Crystal record: Sc3Hf2ZrFeTe2 (Amm2)

Sc3Hf2ZrFeTe2 was modelled from Sc3Zr3FeTe2 (Amm2; itself made from Sc6FeTe2 by substitution) by replacing 66.7% of the Zr by Hf in an ordered pattern.

Structure relaxed by PBE in the program VASP. Also run on that structure: r2SCAN (VASP). Relaxed separately: the machine-learned potential MACE-MPA-0.

Computing times, on virtual CPUs of a shared server
Method | k-points | One run
PBE (VASP) | 8×5×5 | 3.2 min on 12 CPUs
r2SCAN (VASP) | 8×5×5 | 6.3 min on 12 CPUs
MACE-MPA-0 | n/a | under 1 s on 1 CPU
One run is the wall time to compute the 9-atom cell from scratch, at fixed geometry with those k-points, plus any analysis of its bands, orbitals and charges, which differs between methods.

The density of states is a broadened average over interpolated bands, and can be 20% or more from the value at the Fermi level itself. The spins were started parallel, and another order may lie lower.

{"space_group": "Amm2 (No. 38)", "abc_angstrom": [3.627, 13.336, 7.9], "angles": [90, 90, 90], "sites": [["Sc", "2b", 0.5, 0, 0.2388], ["Sc", "4d", 0, 0.1987, 0.1965], ["Fe", "2a", 0, 0, 0.0012], ["Hf", "4e", 0.5, 0.3834, 0.381], ["Zr", "2a", 0, 0, 0.6079], ["Te", "4e", 0.5, 0.1661, 0.4986]]}

Property | PBE | MACE-MPA-0 | r2SCAN
Formation energy (eV/atom) | −0.563 | −0.576 | n/a
Spin moment per atom (μB) | 0.06 | n/a | 0.18
Volume per atom (Å³) | 21.23 | 21.43 | n/a
Bulk modulus (GPa) | n/a | 80 | n/a
Density of states within 0.4 eV of E_F (states/eV per atom) | 0.98 | n/a | 0.78

It has no band gap in PBE. With 11×6×6 k-points in place of 8×5×5, PBE gives a spin moment per atom of 0.03 μB.

At 0 K, MACE-MPA-0 finds it unstable, with imaginary vibration in a supercell of 18 atoms (down to 34i cm⁻¹). Its PBE energy of mixing from Sc3Zr3FeTe2 and Sc3Hf3FeTe2 in the Amm2 structure is −15 meV/atom.